Computed properties of Mn3FeRu12 (Im-3m)

This crystal was built from MnIr3 (Pm-3m) by replacing 25% of the Mn by Fe in an ordered pattern, then replacing Ir by Ru.

How was it computed?
Structure relaxed by PBEsol in the program Quantum ESPRESSO. Relaxed separately: the machine-learned potential MACE-MPA-0.

Computing times, on virtual CPUs of a shared Intel Xeon server
Method | k-points | One run
PBEsol (Quantum ESPRESSO) | 6×6×6 | 3.7 min on 16 CPUs
r2SCAN (GPAW) | 6×6×6 | not given
MACE-MPA-0 | n/a | under 1 s on 1 CPU
PBEsol+DMFT (w2dynamics) | 8×8×8 | not given
One run is the wall time to compute the 16-atom cell from scratch, at fixed geometry with those k-points, plus any analysis of its bands, orbitals and charges, which differs between methods. DMFT's k-points and times are for primitive cells, which can have fewer atoms, and one run covers its bands and all the iterations of its loop.

The formation energy's elemental references include antiferromagnetic fcc Mn. The density of states is a broadened average over interpolated bands, and can be 20% or more from the value at the Fermi level itself. The spins were started parallel, and another order may lie lower.

Where are the atoms?
Cubic, Im-3m (No. 229), with a = 7.434 Å
Fe 2a (0, 0, 0)
Mn 6b (0, 0, 1/2)
Ru 24h (0, 0.250, 0.250)

What does the calculation predict?
Property | Method and value
Formation energy (eV/atom) | PBEsol gives 0.092, MACE-MPA-0 gives 0.106
Spin moment per atom (μB) | PBEsol gives 0.29
Volume per atom (Å³) | PBEsol gives 12.84, MACE-MPA-0 gives 13.47
Bulk modulus (GPa) | MACE-MPA-0 gives 255
Density of states within 0.4 eV of E_F (states/eV per atom) | PBEsol gives 1.05

It has no band gap in PBEsol, and the states at the Fermi level are mainly Ru d. Dynamical mean-field theory (PBEsol+DMFT in w2dynamics; U = 6.6 eV and J = 0.82 eV on Fe d; U = 6 eV and J = 0.76 eV on Mn d; U = 4.7 eV and J = 0.62 eV on Ru d) describes the paramagnet at 600 K. Such results depend on U and J. The paramagnet is a metal whose quasiparticles are damped, so its mass enhancement is rough. It has a mass enhancement of 2.0 and unscreened d moments of up to 1.5 μB.

What is known of its stability?
At 0 K, MACE-MPA-0 finds no imaginary vibration at the zone centre. In PBEsol it is unstable against its elements.